Relaxed structures: HfZrSe3Te

In HfZrSe3Te, one Se atom in 18 (site 1 of 3) was replaced by P, As or Br. All runs used one cell of 36 atoms, in which the atoms and the lattice relaxed.

HfZrSe3Te (P-3m1), relaxed in HSE06+D3(BJ):
{"group": "P-3m1", "cell": {"a": 3.747, "c": 24.469}, "sites": [["Hf", "2c", 0, 0, 0.1215], ["Se", "2d", "1/3", "2/3", 0.0581], ["Se", "2d", "1/3", "2/3", 0.5567], ["Se", "2d", "1/3", "2/3", 0.8149], ["Te", "2d", "1/3", "2/3", 0.3042], ["Zr", "2c", 0, 0, 0.3811]]}

P substituting for Se (site 1 of 3) in HfZrSe3Te (P-3m1), 1 in 18, relaxed in r2SCAN+D3(BJ):
{"group": "P31m", "cell": {"a": 6.601, "c": 25.048}, "sites": [["Hf", "3c", 0, 0.3221, 0.8802], ["Hf", "3c", 0, 0.3334, 0.1179], ["P", "1a", 0, 0, 0.9353], ["Se", "1a", 0, 0, 0.1794], ["Se", "1a", 0, 0, 0.4415], ["Se", "2b", "1/3", "2/3", 0.1794], ["Se", "2b", "1/3", "2/3", 0.4415], ["Se", "2b", "1/3", "2/3", 0.9393], ["Se", "3c", 0, 0.6623, 0.8175], ["Se", "3c", 0, 0.6667, 0.5617], ["Se", "3c", 0, 0.6675, 0.0571], ["Te", "1a", 0, 0, 0.6974], ["Te", "2b", "1/3", "2/3", 0.6973], ["Te", "3c", 0, 0.6667, 0.306], ["Zr", "3c", 0, 0.3333, 0.622], ["Zr", "3c", 0, "1/3", 0.3814]]}

P substituting for Se (site 1 of 3) in HfZrSe3Te (P-3m1), 1 in 18, relaxed in rVV10:
{"group": "P31m", "cell": {"a": 6.667, "c": 25.139}, "sites": [["Hf", "3c", 0, 0.321, 0.8807], ["Hf", "3c", 0, 0.3335, 0.1182], ["P", "1a", 0, 0, 0.9365], ["Se", "1a", 0, 0, 0.1808], ["Se", "1a", 0, 0, 0.4422], ["Se", "2b", "1/3", "2/3", 0.1807], ["Se", "2b", "1/3", "2/3", 0.4422], ["Se", "2b", "1/3", "2/3", 0.9407], ["Se", "3c", 0, 0.6618, 0.8168], ["Se", "3c", 0, 0.6667, 0.5603], ["Se", "3c", 0, 0.6676, 0.0563], ["Te", "1a", 0, 0, 0.6981], ["Te", "2b", "1/3", "2/3", 0.6979], ["Te", "3c", 0, 0.6667, 0.3048], ["Zr", "3c", 0, 0.3333, 0.6215], ["Zr", "3c", 0, 0.3333, 0.3812]]}

P substituting for Se (site 1 of 3) in HfZrSe3Te (P-3m1), 1 in 18, relaxed in HSE06+D3(BJ):
{"group": "P31m", "cell": {"a": 6.482, "c": 24.109}, "sites": [["Hf", "3c", 0, 0.322, 0.88], ["Hf", "3c", 0, 0.3336, 0.1188], ["P", "1a", 0, 0, 0.9387], ["Se", "1a", 0, 0, 0.1837], ["Se", "1a", 0, 0, 0.4441], ["Se", "2b", "1/3", "2/3", 0.1837], ["Se", "2b", "1/3", "2/3", 0.4441], ["Se", "2b", "1/3", "2/3", 0.9422], ["Se", "3c", 0, 0.6617, 0.8139], ["Se", "3c", 0, 0.6667, 0.5583], ["Se", "3c", 0, 0.6681, 0.0548], ["Te", "1a", 0, 0, 0.7], ["Te", "2b", "1/3", "2/3", 0.6999], ["Te", "3c", 0, 0.6667, 0.3028], ["Zr", "3c", 0, 0.3333, 0.6217], ["Zr", "3c", 0, 0.3333, 0.3809]]}

As substituting for Se (site 1 of 3) in HfZrSe3Te (P-3m1), 1 in 18, relaxed in r2SCAN+D3(BJ):
{"group": "P31m", "cell": {"a": 6.606, "c": 25.105}, "sites": [["As", "1a", 0, 0, 0.9396], ["Hf", "3c", 0, 0.3269, 0.8795], ["Hf", "3c", 0, 0.3334, 0.1184], ["Se", "1a", 0, 0, 0.1798], ["Se", "1a", 0, 0, 0.4412], ["Se", "2b", "1/3", "2/3", 0.1797], ["Se", "2b", "1/3", "2/3", 0.4412], ["Se", "2b", "1/3", "2/3", 0.9391], ["Se", "3c", 0, 0.6643, 0.8174], ["Se", "3c", 0, 0.6667, 0.5613], ["Se", "3c", 0, 0.6676, 0.0578], ["Te", "1a", 0, 0, 0.6965], ["Te", "2b", "1/3", "2/3", 0.6964], ["Te", "3c", 0, 0.6666, 0.3062], ["Zr", "3c", 0, 0.3333, 0.6214], ["Zr", "3c", 0, 0.3333, 0.3813]]}

As substituting for Se (site 1 of 3) in HfZrSe3Te (P-3m1), 1 in 18, relaxed in rVV10:
{"group": "P31m", "cell": {"a": 6.672, "c": 25.199}, "sites": [["As", "1a", 0, 0, 0.9412], ["Hf", "3c", 0, 0.3265, 0.8797], ["Hf", "3c", 0, 0.3334, 0.1188], ["Se", "1a", 0, 0, 0.1812], ["Se", "1a", 0, 0, 0.442], ["Se", "2b", "1/3", "2/3", 0.1811], ["Se", "2b", "1/3", "2/3", 0.442], ["Se", "2b", "1/3", "2/3", 0.9404], ["Se", "3c", 0, 0.664, 0.8165], ["Se", "3c", 0, 0.6667, 0.5599], ["Se", "3c", 0, 0.6678, 0.0571], ["Te", "1a", 0, 0, 0.6971], ["Te", "2b", "1/3", "2/3", 0.697], ["Te", "3c", 0, 0.6666, 0.305], ["Zr", "3c", 0, 0.3333, 0.3812], ["Zr", "3c", 0, 0.3333, 0.6208]]}

As substituting for Se (site 1 of 3) in HfZrSe3Te (P-3m1), 1 in 18, relaxed in HSE06+D3(BJ):
{"group": "P31m", "cell": {"a": 6.487, "c": 24.15}, "sites": [["As", "1a", 0, 0, 0.943], ["Hf", "3c", 0, 0.3265, 0.8792], ["Hf", "3c", 0, 0.3335, 0.1193], ["Se", "1a", 0, 0, 0.1841], ["Se", "1a", 0, 0, 0.4439], ["Se", "2b", "1/3", "2/3", 0.184], ["Se", "2b", "1/3", "2/3", 0.4439], ["Se", "2b", "1/3", "2/3", 0.9419], ["Se", "3c", 0, 0.6636, 0.8136], ["Se", "3c", 0, 0.6667, 0.558], ["Se", "3c", 0, 0.6682, 0.0554], ["Te", "1a", 0, 0, 0.6992], ["Te", "2b", "1/3", "2/3", 0.6992], ["Te", "3c", 0, 0.6666, 0.303], ["Zr", "3c", 0, 0.3333, 0.6212], ["Zr", "3c", 0, 0.3333, 0.3809]]}

Br substituting for Se (site 1 of 3) in HfZrSe3Te (P-3m1), 1 in 18, relaxed in r2SCAN+D3(BJ):
{"group": "P31m", "cell": {"a": 6.593, "c": 25.551}, "sites": [["Br", "1a", 0, 0, 0.9404], ["Hf", "3c", 0, 0.3333, 0.1218], ["Hf", "3c", 0, 0.3553, 0.877], ["Se", "1a", 0, 0, 0.1817], ["Se", "1a", 0, 0, 0.4407], ["Se", "2b", "1/3", "2/3", 0.1817], ["Se", "2b", "1/3", "2/3", 0.4407], ["Se", "2b", "1/3", "2/3", 0.9396], ["Se", "3c", 0, 0.6664, 0.0615], ["Se", "3c", 0, 0.6667, 0.5593], ["Se", "3c", 0, 0.6766, 0.8182], ["Te", "1a", 0, 0, 0.6922], ["Te", "2b", "1/3", "2/3", 0.6923], ["Te", "3c", 0, 0.6667, 0.3077], ["Zr", "3c", 0, 0.3333, 0.3817], ["Zr", "3c", 0, 0.3334, 0.6183]]}

Br substituting for Se (site 1 of 3) in HfZrSe3Te (P-3m1), 1 in 18, relaxed in rVV10:
{"group": "P31m", "cell": {"a": 6.664, "c": 25.545}, "sites": [["Br", "1a", 0, 0, 0.9418], ["Hf", "3c", 0, 0.3333, 0.1215], ["Hf", "3c", 0, 0.3564, 0.8773], ["Se", "1a", 0, 0, 0.1827], ["Se", "1a", 0, 0, 0.4416], ["Se", "2b", "1/3", "2/3", 0.1827], ["Se", "2b", "1/3", "2/3", 0.4415], ["Se", "2b", "1/3", "2/3", 0.9413], ["Se", "3c", 0, 0.6663, 0.06], ["Se", "3c", 0, 0.6667, 0.5583], ["Se", "3c", 0, 0.677, 0.8174], ["Te", "1a", 0, 0, 0.6935], ["Te", "2b", "1/3", "2/3", 0.6937], ["Te", "3c", 0, 0.6667, 0.3062], ["Zr", "3c", 0, "1/3", 0.3815], ["Zr", "3c", 0, 0.3334, 0.6184]]}

Br substituting for Se (site 1 of 3) in HfZrSe3Te (P-3m1), 1 in 18, relaxed in HSE06+D3(BJ):
{"group": "P31m", "cell": {"a": 6.478, "c": 24.553}, "sites": [["Br", "1a", 0, 0, 0.9424], ["Hf", "3c", 0, 0.3333, 0.1226], ["Hf", "3c", 0, 0.3528, 0.8763], ["Se", "1a", 0, 0, 0.1859], ["Se", "1a", 0, 0, 0.4435], ["Se", "2b", "1/3", "2/3", 0.1859], ["Se", "2b", "1/3", "2/3", 0.4435], ["Se", "2b", "1/3", "2/3", 0.9422], ["Se", "3c", 0, 0.6662, 0.0591], ["Se", "3c", 0, 0.6667, 0.5565], ["Se", "3c", 0, 0.6761, 0.814], ["Te", "1a", 0, 0, 0.6951], ["Te", "2b", "1/3", "2/3", 0.6954], ["Te", "3c", 0, 0.6667, 0.3046], ["Zr", "3c", 0, 0.3333, 0.3814], ["Zr", "3c", 0, 0.3334, 0.6186]]}
